Relaxed structures: Na2H4AlO4Cl

In Na2H4AlO4Cl, every Al atom was replaced by B, Sc, Ga or In. Each began in the structure of Na2H4AlO4Cl, and the atoms and the lattice relaxed within its symmetry.

Na2H4BO4Cl (P4/nmm), relaxed in PBEsol (VASP):
{"group": "P4/nmm", "origin": 2, "cell": {"a": 7.22, "c": 4.779}, "sites": [["B", "2a", 0.25, 0.75, 0], ["Cl", "2c", 0.25, 0.25, 0.7569], ["H", "8i", 0.0217, 0.25, 0.0615], ["Na", "4e", 0, 0, 0.5], ["O", "8i", 0.0861, 0.75, 0.812]]}

Na2H4ScO4Cl (P4/nmm), held on the lattice of Na2H4AlO4Cl, relaxed in PBEsol (VASP):
{"group": "P4/nmm", "origin": 2, "cell": {"a": 7.549, "c": 4.947}, "sites": [["Cl", "2c", 0.25, 0.25, 0.7916], ["H", "8i", 0.0639, 0.25, 0.1261], ["Na", "4e", 0, 0, 0.5], ["O", "8i", 0.0429, 0.75, 0.759], ["Sc", "2a", 0.25, 0.75, 0]]}
